Relaxed structures: Zn2SeTe

One point defect at a time was put into Zn2SeTe: Se vacancy; Te-on-Se antisite; Zn vacancy (next to 3 Se and 1 Te). The perfect cell has 28 atoms. Its lattice was held, and the atoms relaxed.

A neutral Se vacancy in Zn2SeTe (R3m), 28-atom cell, relaxed in r2SCAN (VASP):
27
Lattice="-2.0849 -6.0185 6.7983 6.2546 1.2037 6.7983 -4.1697 4.8148 6.7983" pbc="T T T"
Se -0.036 -0.063 2.534
Te -0.015 2.442 5.949
Te -2.035 -1.193 5.957
Te 2.021 -1.227 5.97
Zn -2.039 -5.94 6.869
Zn -2.157 1.221 6.899
Zn 2.125 1.186 6.851
Zn -0.026 -1.954 7.625
Se -2.067 1.212 9.341
Se 2.102 1.18 9.299
Zn 0.01 -0.433 9.621
Zn 4.117 -0.047 10.099
Zn 2.075 3.547 10.052
Zn -2.092 3.569 10.145
Zn -2.636 -3.897 10.244
Zn 2.619 -3.911 10.221
Zn -4.092 0.116 10.257
Te 0.002 -0.041 12.459
Te 2.087 -3.544 12.713
Te 2.071 3.676 12.69
Te -4.175 0.293 12.939
Zn -0.004 2.346 13.532
Zn -2.09 -1.093 13.593
Zn 2.056 -1.081 13.648
Se -2.075 -1.267 16.084
Se 2.012 -1.126 16.136
Se 0.089 2.379 16.052

A neutral Te-on-Se antisite in Zn2SeTe (R3m), 28-atom cell, relaxed in r2SCAN (VASP):
{"group": "R3", "cell": {"a": 11.032, "c": 20.395}, "sites": [["Se", "9b", 0.0447, 0.2345, 0.9356], ["Se", "9b", 0.1442, 0.7126, 0.2677], ["Te", "3a", 0, 0, 0.2679], ["Te", "3a", 0, 0, 0.7675], ["Te", "9b", 0.0486, 0.2404, 0.4351], ["Te", "9b", 0.1406, 0.715, 0.7662], ["Zn", "3a", 0, 0, 0.1407], ["Zn", "3a", 0, 0, 0.638], ["Zn", "9b", 0.0479, 0.2374, 0.816], ["Zn", "9b", 0.0502, 0.2503, 0.3061], ["Zn", "9b", 0.1403, 0.7125, 0.6375], ["Zn", "9b", 0.144, 0.7153, 0.1477]]}

A neutral Zn vacancy (next to 3 Se and 1 Te) in Zn2SeTe (R3m), 28-atom cell, relaxed in r2SCAN (VASP):
{"group": "R3", "cell": {"a": 11.032, "c": 20.395}, "sites": [["Se", "3a", 0, 0, 0.6974], ["Se", "9b", 0.0431, 0.2369, 0.3641], ["Se", "9b", 0.141, 0.7148, 0.6986], ["Te", "3a", 0, 0, 0.185], ["Te", "9b", 0.0486, 0.2382, 0.8628], ["Te", "9b", 0.1441, 0.7171, 0.195], ["Zn", "3a", 0, 0, 0.5786], ["Zn", "9b", 0.0437, 0.2276, 0.2448], ["Zn", "9b", 0.054, 0.2413, 0.7309], ["Zn", "9b", 0.1343, 0.7082, 0.0631], ["Zn", "9b", 0.1412, 0.7154, 0.5816]]}

A neutral Zn vacancy (next to 3 Se and 1 Te) in Zn2SeTe (R3m), 28-atom cell, relaxed in PBEsol (VASP):
{"group": "R3", "cell": {"a": 10.967, "c": 20.285}, "sites": [["Se", "3a", 0, 0, 0.6977], ["Se", "9b", 0.0428, 0.2366, 0.364], ["Se", "9b", 0.1438, 0.714, 0.6996], ["Te", "3a", 0, 0, 0.1825], ["Te", "9b", 0.0486, 0.2381, 0.8627], ["Te", "9b", 0.1439, 0.7172, 0.1949], ["Zn", "3a", 0, 0, 0.5788], ["Zn", "9b", 0.0434, 0.2263, 0.2444], ["Zn", "9b", 0.0543, 0.2418, 0.7309], ["Zn", "9b", 0.1337, 0.7077, 0.0631], ["Zn", "9b", 0.1413, 0.7157, 0.582]]}
